Relaxed structures: TiNbRu2

Films of TiNbRu2 with (110) faces were cut to different thicknesses. Each has the bulk's composition, and bare surfaces. The in-plane lattice was held at the bulk's, and all atoms relaxed.

The (110) surface of TiNbRu2 (P4/mmm), 4.3 Å film, relaxed in PBEsol (VASP):
8
Lattice="6.3096 0 0 0 4.3223 0 0 0 15.1612" pbc="T T F"
Ti 0 2.161 6.519
Nb 3.155 2.161 6.467
Ru 1.58 0 6.659
Ru 4.729 0 6.659
Ru 1.58 2.161 8.502
Ru 4.729 2.161 8.502
Ti 0 0 8.642
Nb 3.155 0 8.694

The (110) surface of TiNbRu2 (P4/mmm), 6.5 Å film, relaxed in PBEsol (VASP):
12
Lattice="6.3096 0 0 0 4.3223 0 0 0 17.3223" pbc="T T F"
Nb 3.155 2.161 6.402
Ti 0 2.161 6.459
Ru 1.566 0 6.628
Ru 4.744 0 6.628
Ti 0 0 8.661
Nb 3.155 0 8.661
Ru 1.558 2.161 8.661
Ru 4.751 2.161 8.661
Ru 1.566 0 10.694
Ru 4.744 0 10.694
Ti 0 2.161 10.863
Nb 3.155 2.161 10.92

The (110) surface of TiNbRu2 (P4/mmm), 8.6 Å film, relaxed in PBEsol (VASP):
16
Lattice="6.3096 0 0 0 4.3223 0 0 0 19.4835" pbc="T T F"
Ti 0 2.161 6.426
Nb 3.155 2.161 6.367
Ru 1.565 0 6.634
Ru 4.744 0 6.634
Ti 0 0 8.625
Nb 3.155 0 8.61
Ru 1.551 2.161 8.638
Ru 4.759 2.161 8.638
Ru 1.551 0 10.846
Ru 4.759 0 10.846
Ti 0 2.161 10.858
Nb 3.155 2.161 10.874
Ru 1.565 2.161 12.849
Ru 4.744 2.161 12.849
Ti 0 0 13.058
Nb 3.155 0 13.116
